Orthorhombic LuSc5Hf2N8 from first principles

This crystal was built from Sc3HfN4 (Cmmm) by replacing 16.7% of the Sc by Lu in an ordered pattern.

Method
The geometry is from r2SCAN (VASP, 520 eV cutoff) under symmetry constraints. Values from PBEsol (VASP) and the machine-learned potential PET-OMat-S follow a separate relaxation.

Computing times, on virtual CPUs of a shared Intel Xeon server
Method | k-points | One run
r2SCAN (VASP) | 6×6×6 | 3.4 min on 16 CPUs
PBEsol (VASP) | 6×6×6 | 2.4 min on 8 CPUs
PET-OMat-S | n/a | under 1 s on 1 CPU
One run is the wall time to compute the 16-atom cell from scratch, at fixed geometry with those k-points, plus any analysis of its bands, orbitals and charges, which differs between methods.

The density of states is a broadened average over interpolated bands, and can be 20% or more from the value at the Fermi level itself.

Structure
The crystal is orthorhombic (Immm). Its primitive cell in extended XYZ format, in Å:
16
Lattice="6.4119 0 0 3.206 3.212 -4.532 3.206 3.212 4.532" pbc="T T T"
N 8.03 1.66 0
N 4.794 1.66 0
N 8.03 4.764 0
N 4.794 4.764 0
N 6.412 3.212 -2.234
N 3.206 3.212 -2.211
N 6.412 3.212 2.234
N 3.206 3.212 2.211
Lu 0 0 0
Sc 3.206 0 0
Sc 1.603 1.606 2.266
Sc 4.809 1.606 2.266
Sc 1.603 1.606 -2.266
Sc 4.809 1.606 -2.266
Hf 6.412 3.212 0
Hf 3.206 3.212 0

Properties
Property | Method and value
Formation energy (eV/atom) | r2SCAN gives −2.213, PBEsol gives −2.117, PET-OMat-S gives −1.992
Volume per atom (Å³) | r2SCAN gives 11.67, PBEsol gives 11.41, PET-OMat-S gives 11.76
Bulk modulus (GPa) | PET-OMat-S gives 208
Density of states within 0.4 eV of E_F (states/eV per atom) | r2SCAN gives 0.16, PBEsol gives 0.16

It has no band gap in r2SCAN, and the states at the Fermi level are mainly Sc d and Hf d.

Stability
At 0 K, PET-OMat-S finds no imaginary vibration at the zone centre.